Monoclinic BiVSe2Te2 from first principles

BiVSe2Te2 was built from SbVSe2Te2 (P2/m; itself made from TiTe2 by substitution) by replacing Sb by Bi.

VASP relaxed the cell in PBE+D3(BJ), with PBE PAW potentials (V_sv, Se, Te, Bi_d), a 500 eV cutoff, Gaussian smearing of 0.1 eV.

Computing times, on virtual CPUs of a shared server
Method | k-points | One run
PBE+D3(BJ) (VASP) | 5×5×5 | 3 min on 16 CPUs
r2SCAN (VASP) | 5×5×5 | 11 min on 16 CPUs
One run is the wall time to compute the 12-atom cell from scratch, at fixed geometry with those k-points, plus any analysis of its bands, orbitals and charges, which differs between methods.

A machine-learned potential finds that this structure, once disturbed, distorts and gains at least 5 meV per atom. The density of states is a broadened average over interpolated bands, and can be 20% or more from the value at the Fermi level itself. Bulk BiVSe2Te2 was computed with one antiparallel order, which can lower its symmetry. At its relaxed geometry under PBE+D3(BJ), the parallel order ends about 20 meV per magnetic atom higher, and no other order was tried.

The crystal is monoclinic (P2/m). Its 12-atom cell in fractional coordinates:
a, b, c = 6.918, 6.918, 8.155 Å; α, β, γ = 103.07°, 105.53°, 114.69°
V 0 0 0.5
V 0.5 0.5 0.5
Se 0.2335 0.4866 0.2201
Se 0.2665 0.0134 0.7799
Se 0.7335 0.9866 0.2201
Se 0.7665 0.5134 0.7799
Bi 0 0 0
Bi 0.5 0.5 0
Te 0.3222 0.0352 0.3573
Te 0.6778 0.9648 0.6427
Te 0.8222 0.5352 0.3573
Te 0.1778 0.4648 0.6427

Property | PBE+D3(BJ)
Formation energy (eV/atom) | −0.263
Volume per atom (Å³) | 26.26
Density of states within 0.4 eV of E_F (states/eV per atom) | 0.56

It has no band gap in PBE+D3(BJ).